Relaxed structures: HfO2

Biaxial strain was applied to HfO2 in the (001) plane. Positive strain is tensile. The atoms and the rest of the lattice relaxed, so that the only stress is the imposed one.

HfO2 (P21/c), -1.5% biaxial strain in the (001) plane, relaxed in PBE (VASP):
{"group": "P2_1/c", "cell": {"a": 5.063, "b": 5.112, "c": 5.392, "beta": 99.13}, "sites": [["Hf", "4e", 0.2764, 0.0418, 0.2085], ["O", "4e", 0.065, 0.1789, 0.8561], ["O", "4e", 0.4462, 0.7432, 0.9751]]}

HfO2 (P21/c), -0.75% biaxial strain in the (001) plane, relaxed in PBE (VASP):
{"group": "P2_1/c", "cell": {"a": 5.102, "b": 5.151, "c": 5.357, "beta": 99.41}, "sites": [["Hf", "4e", 0.2762, 0.0423, 0.2082], ["O", "4e", 0.0664, 0.1745, 0.8516], ["O", "4e", 0.4475, 0.7429, 0.9765]]}

HfO2 (P21/c), +0.75% biaxial strain in the (001) plane, relaxed in PBE (VASP):
{"group": "P2_1/c", "cell": {"a": 5.179, "b": 5.229, "c": 5.295, "beta": 100.0}, "sites": [["Hf", "4e", 0.2755, 0.0432, 0.2076], ["O", "4e", 0.0678, 0.1682, 0.8449], ["O", "4e", 0.4506, 0.7426, 0.9782]]}

HfO2 (P21/c), +1.5% biaxial strain in the (001) plane, relaxed in PBE (VASP):
{"group": "P2_1/c", "cell": {"a": 5.218, "b": 5.268, "c": 5.268, "beta": 100.3}, "sites": [["Hf", "4e", 0.2751, 0.0437, 0.2074], ["O", "4e", 0.068, 0.1659, 0.8424], ["O", "4e", 0.4523, 0.7425, 0.9785]]}

HfO2 (P21/c), +1.5% biaxial strain in the (001) plane, other dimensions held, relaxed in PBE (VASP):
{"group": "P2_1/c", "cell": {"a": 5.217, "b": 5.268, "c": 5.328, "beta": 99.83}, "sites": [["Hf", "4e", 0.2746, 0.0442, 0.2081], ["O", "4e", 0.0663, 0.1712, 0.8486], ["O", "4e", 0.4531, 0.7426, 0.9753]]}
